CdPbH3F3 (Pmmm)

CdPbH3F3 was modelled from CdSnH3F3 (Pmmm; itself made from ScF3 by substitution) by replacing Sn by Pb.

We optimised the atoms and lattice with plane-wave PBEsol in GPAW, keeping the symmetry. For comparison we relaxed it with the machine-learned potential SevenNet-l3i5.

Computing times, on virtual CPUs of a shared server
Method | k-points | One run
PBEsol (GPAW) | 9×10×4 | 4.1 min on 2 CPUs
SevenNet-l3i5 | n/a | under 1 s on 1 CPU
One run is the wall time to compute the 8-atom cell from scratch, at fixed geometry with those k-points, plus any analysis of its bands, orbitals and charges, which differs between methods.

A machine-learned potential finds that this structure, once disturbed, distorts and gains at least 283 meV per atom. The density of states is a broadened average over interpolated bands, and can be 20% or more from the value at the Fermi level itself.

The crystal is orthorhombic (Pmmm). Its primitive cell in JSON:
{"lattice_angstrom": [[4.2908, 0.0, 0.0], [0.0, 3.7586, 0.0], [0.0, 0.0, 8.86]], "species": ["H", "H", "H", "F", "F", "F", "Cd", "Pb"], "fractional": [[0.0, 0.5, 0.0], [0.5, 0.0, 0.5], [0.0, 0.5, 0.5], [0.0, 0.0, 0.2451], [0.5, 0.0, 0.0], [0.0, 0.0, 0.7549], [0.0, 0.0, 0.5], [0.0, 0.0, 0.0]]}

Method | Formation energy (eV/atom) | Volume per atom (Å³) | Bulk modulus (GPa) | Density of states at E_F (states/eV per atom)
PBEsol | −0.733 | 17.86 | n/a | 0.17
SevenNet-l3i5 | −0.685 | 19.82 | 30 | n/a

It has no band gap in PBEsol.

At 0 K, SevenNet-l3i5 finds it unstable, with imaginary vibration at the zone centre (down to 296i cm⁻¹).